Crystal record: Cs2NiP2 (Cmcm)

The starting structure is that of Rb2PtAs2 (Cmcm), with Pt replaced by Ni, Rb replaced by Cs, and As replaced by P.

VASP relaxed the atoms and the lattice in PBE, with PBE PAW potentials (P, Ni_pv, Cs_sv), a 520 eV cutoff, Gaussian smearing of 0.1 eV and 4×4×5 k-points along the computed cell's own vectors. The spins are collinear and spin–orbit coupling is left out, so no moment has an orbital part. An atom's moment is the part within a sphere round it, so the atoms' moments needn't add up to the cell's.

Computing times, on virtual CPUs of a shared Intel Xeon server
Method | k-points | Work | Runs | Total CPU time
PBE (VASP) | 4×4×5 | 1 cell of 10 atoms, relaxed | 9 | 5.7 h
A total includes any relaxation, mostly from another method's geometry, and further runs for band edges, spin states, other properties or references, whose cells and meshes can differ.

The PBE formation energy is against the pure elements, each relaxed by the same method, and has no fitted corrections. In a test on known compounds, such values lay typically 0.05 eV per atom from measured enthalpies, and over 0.18 in one case of ten. It doesn't show whether the crystal is stable against other compounds.

The crystal is orthorhombic (Cmcm). Its 10-atom cell in POSCAR format:
Cs2NiP2
1.0
3.4959 -7.3726 0
3.4959 7.3726 0
0 0 5.9462
P Ni Cs
4 2 4
Direct
0.0676 0.2445 0.75
0.2445 0.0676 0.25
0.9324 0.7555 0.25
0.7555 0.9324 0.75
0 0 0
0 0 0.5
0.2121 0.7879 0.75
0.5865 0.4135 0.75
0.7879 0.2121 0.25
0.4135 0.5865 0.25

Spin moments in μB, in the same order of atoms:
PBE: 0.00 0.00 0.00 0.00 0.00 0.00 0.00 0.00 0.00 0.00

Property | Method and value
Net spin moment of the 10-atom cell | PBE gives 0.00 μB
Formation energy | PBE gives −0.472 eV/atom
Volume | PBE gives 30.65 Å³ per atom

In PBE the state given has no atom with a moment of 0.1 μB or more, and a gap at the computed k-points. Its spins started with sizes of 1.5 μB on Ni. The crystal was first relaxed from a start with parallel spins, and two other patterns of signs were then tried at that geometry. Both ended with much the same moments as the first. An order that wasn't tried may lie lower. The relaxation kept the symmetry of the atoms and their starting spins. Any distortions of under 0.02 Å were then averaged out.